Relaxed structures: GaAl3N4

In GaAl3N4, a fraction x of the Al atoms was replaced by Sc. Every composition used one cell of 8 atoms with 3 of these sites, and the atoms and the lattice relaxed.

GaAl3N4 (C2/m), relaxed in HSE06:
{"group": "C2/m", "cell": {"a": 9.564, "b": 2.883, "c": 4.996, "beta": 100.02}, "sites": [["Al", "2d", 0, 0.5, 0.5], ["Al", "4i", 0.2492, 0.5, 0.2506], ["Ga", "2a", 0, 0, 0], ["N", "4i", 0.126, 0, 0.3803], ["N", "4i", 0.129, 0.5, 0.8711]]}

GaScAl2N4 (Cm), relaxed in HSE06:
{"group": "Cm", "cell": {"a": 9.817, "b": 2.979, "c": 5.171, "beta": 100.1}, "sites": [["Al", "2a", 0.2499, 0.5, 0.2519], ["Al", "2a", 0.4973, 0, 0.4927], ["Ga", "2a", 0.0028, 0, 0.004], ["N", "2a", 0.1201, 0.5, 0.8803], ["N", "2a", 0.1231, 0, 0.3668], ["N", "2a", 0.3731, 0, 0.1438], ["N", "2a", 0.382, 0.5, 0.6092], ["Sc", "2a", 0.2518, 0, 0.7513]]}

GaSc2AlN4 (Cm), relaxed in HSE06:
{"group": "Cm", "cell": {"a": 10.125, "b": 3.055, "c": 5.304, "beta": 99.34}, "sites": [["Al", "2a", 0.2519, 0, 0.7496], ["Ga", "2a", 0.4955, 0.5, 0.9951], ["N", "2a", 0.1281, 0, 0.3865], ["N", "2a", 0.1296, 0.5, 0.8718], ["N", "2a", 0.3684, 0.5, 0.6385], ["N", "2a", 0.3774, 0, 0.1068], ["Sc", "2a", 0.0009, 0.5, 0.509], ["Sc", "2a", 0.2482, 0.5, 0.2427]]}

GaSc2AlN4 (Cm), relaxed in r2SCAN:
{"group": "Cm", "cell": {"a": 10.147, "b": 3.061, "c": 5.319, "beta": 99.28}, "sites": [["Al", "2a", 0.2518, 0, 0.7491], ["Ga", "2a", 0.4953, 0.5, 0.9945], ["N", "2a", 0.1287, 0, 0.3882], ["N", "2a", 0.1297, 0.5, 0.8718], ["N", "2a", 0.3681, 0.5, 0.639], ["N", "2a", 0.3776, 0, 0.1062], ["Sc", "2a", 0.0006, 0.5, 0.5088], ["Sc", "2a", 0.2481, 0.5, 0.2426]]}
